La4GeAsSe2 (P2/m)

The starting structure is a calculated one from the Alexandria database (agm004810359).

How was it computed?
VASP relaxed the cell in PBEsol, with PBE PAW potentials (Ge_d, As, Se, La), a 500 eV cutoff, Gaussian smearing of 0.1 eV. That geometry also served for the hybrid HSE06 (VASP). A copy was also relaxed with the machine-learned potential PET-OMat-S and r2SCAN (VASP).

Computing times, on virtual CPUs of a shared Intel Xeon server
Method | k-points | One run
PBEsol (VASP) | 5×9×5 | 1.9 min on 16 CPUs
r2SCAN (VASP) | 5×9×5 | 3.4 min on 12 CPUs
OFR2 (VASP) | 5×9×5 | 35 min on 2 CPUs
HSE06 (VASP) | 6×10×6 | 2.1 h on 16 CPUs
PET-OMat-S | n/a | under 1 s on 1 CPU
One run is the wall time to compute the 8-atom cell from scratch, at fixed geometry with those k-points, plus any analysis of its bands, orbitals and charges, which differs between methods. HSE06 (VASP) takes its exact exchange from every second k-point along each axis.

HSE06 tends to make a metal's bands too wide and its moments too large, so a GGA is often nearer to measurement. The density of states is a broadened average over interpolated bands, and can be 20% or more from the value at the Fermi level itself.

Where are the atoms?
The crystal is monoclinic (P2/m). Its primitive cell in POSCAR format:
La4GeAsSe2
1.0
7.4496 0 -0.009
0 4.3183 0
-2.4954 0 7.0456
Ge As Se La
1 1 2 4
Direct
0 0 0
0 0.5 0.5
0.5 0.5 0
0.5 0 0.5
0.2422 0 0.7484
0.7578 0 0.2516
0.2429 0.5 0.2469
0.7571 0.5 0.7531

What does the calculation predict?
Formation energy (eV/atom): PBEsol gives −1.651, PET-OMat-S gives −1.659, r2SCAN gives −1.922
Volume per atom (Å³): PBEsol gives 28.32, PET-OMat-S gives 29.58, r2SCAN gives 29.58
Bulk modulus (GPa): PET-OMat-S gives 62
Density of states at E_F (states/eV per atom): PBEsol gives 0.30, HSE06 gives 0.21, r2SCAN gives 0.28

It has no band gap in PBEsol. It has none in HSE06 either.

What is known of its stability?
At 0 K, PET-OMat-S finds no imaginary vibration in a supercell of 16 atoms.